Computed properties of Zr2Ti2VN5 (R3m)

The starting structure is that of TiN (Fm-3m), with 2/5 of the Ti replaced by Zr and 1/5 of the Ti replaced by V in one ordered arrangement.

Structure relaxed by PBEsol in the program VASP. Relaxed separately: the machine-learned potential PET-OMat-S.

Computing times, on virtual CPUs of a shared server
Method | k-points | One run
PBEsol (VASP) | 12×12×12 | 4.2 min on 4 CPUs
revTPSS (VASP) | 12×12×12 | 10 min on 6 CPUs
PET-OMat-S | n/a | under 1 s on 1 CPU
One run is the wall time to compute the 10-atom cell from scratch, at fixed geometry with those k-points, plus any analysis of its bands, orbitals and charges, which differs between methods.

The density of states is a broadened average over interpolated bands, and can be 20% or more from the value at the Fermi level itself. The k-mesh alone can make changes of about 3% in the density of states, so its trend here is hardly resolved.

{"space_group": "R3m (No. 160, hexagonal axes)", "abc_angstrom": [3.065, 3.065, 37.343], "angles": [90, 90, 120], "sites": [["N", "3a", 0, 0, 0.2927], ["N", "3a", 0, 0, 0.8992], ["N", "3a", 0, 0, 0.503], ["N", "3a", 0, 0, 0.1062], ["N", "3a", 0, 0, 0.6987], ["Ti", "3a", 0, 0, 0.2016], ["Ti", "3a", 0, 0, 0.8038], ["V", "3a", 0, 0, 0.5965], ["Zr", "3a", 0, 0, 0.9957], ["Zr", "3a", 0, 0, 0.4025]]}

At 0 K, PET-OMat-S finds it unstable, with imaginary vibration in a supercell of 40 atoms (down to 73i cm⁻¹).

Formation energy (eV/atom): PBEsol gives −1.748, PET-OMat-S gives −1.591
Volume per atom (Å³): PBEsol gives 10.13, PET-OMat-S gives 10.46
Bulk modulus (GPa): PET-OMat-S gives 249
Density of states at E_F (states/eV per atom): PBEsol gives 0.47

It has no band gap in PBEsol, and the states at the Fermi level are mainly V d and Ti d.